Relaxed structures: Y2HfSiO7

In Y2HfSiO7, every Y atom was replaced by La or Lu. Each began in the structure of Y2HfSiO7, and the atoms and the lattice relaxed within its symmetry.

Y2HfSiO7 (Cm), relaxed in PBE (VASP):
{"group": "Cm", "cell": {"a": 6.823, "b": 9.319, "c": 5.228, "beta": 101.32}, "sites": [["Hf", "2a", 0.2524, 0, 0.4063], ["O", "2a", 0.0783, 0.5, 0.3314], ["O", "2a", 0.3908, 0, 0.7732], ["O", "2a", 0.4756, 0.5, 0.4676], ["O", "4b", 0.2461, 0.1773, 0.2015], ["O", "4b", 0.2696, 0.3539, 0.7723], ["Si", "2a", 0.2708, 0.5, 0.5885], ["Y", "4b", 0.0004, 0.3046, 0.9927]]}

Y2HfSiO7 (Cm), relaxed in RPBE (SIESTA):
{"group": "Cm", "cell": {"a": 6.88, "b": 9.408, "c": 5.257, "beta": 101.57}, "sites": [["Hf", "2a", 0.2504, 0, 0.4057], ["O", "2a", 0.0792, 0.5, 0.3313], ["O", "2a", 0.3908, 0, 0.7724], ["O", "2a", 0.475, 0.5, 0.4683], ["O", "4b", 0.2455, 0.1761, 0.1993], ["O", "4b", 0.2704, 0.354, 0.7734], ["Si", "2a", 0.2711, 0.5, 0.5903], ["Y", "4b", 0.0009, 0.3052, 0.9932]]}

Lu2HfSiO7 (Cm), relaxed in PBE (VASP):
{"group": "Cm", "cell": {"a": 6.753, "b": 9.183, "c": 5.228, "beta": 101.49}, "sites": [["Hf", "2a", 0.2541, 0, 0.4063], ["Lu", "4b", 0.4981, 0.1952, 0.9928], ["O", "2a", 0.078, 0.5, 0.3291], ["O", "2a", 0.3951, 0, 0.774], ["O", "2a", 0.4768, 0.5, 0.4706], ["O", "4b", 0.2454, 0.1792, 0.1991], ["O", "4b", 0.2693, 0.3515, 0.7732], ["Si", "2a", 0.2704, 0.5, 0.5898]]}

Lu2HfSiO7 (Cm), relaxed in RPBE (SIESTA):
{"group": "Cm", "cell": {"a": 6.809, "b": 9.26, "c": 5.258, "beta": 101.72}, "sites": [["Hf", "2a", 0.2521, 0, 0.4061], ["Lu", "4b", 0.4988, 0.1946, 0.9936], ["O", "2a", 0.0784, 0.5, 0.3291], ["O", "2a", 0.3949, 0, 0.7738], ["O", "2a", 0.4759, 0.5, 0.4701], ["O", "4b", 0.245, 0.1782, 0.1974], ["O", "4b", 0.2701, 0.3514, 0.7739], ["Si", "2a", 0.2707, 0.5, 0.591]]}
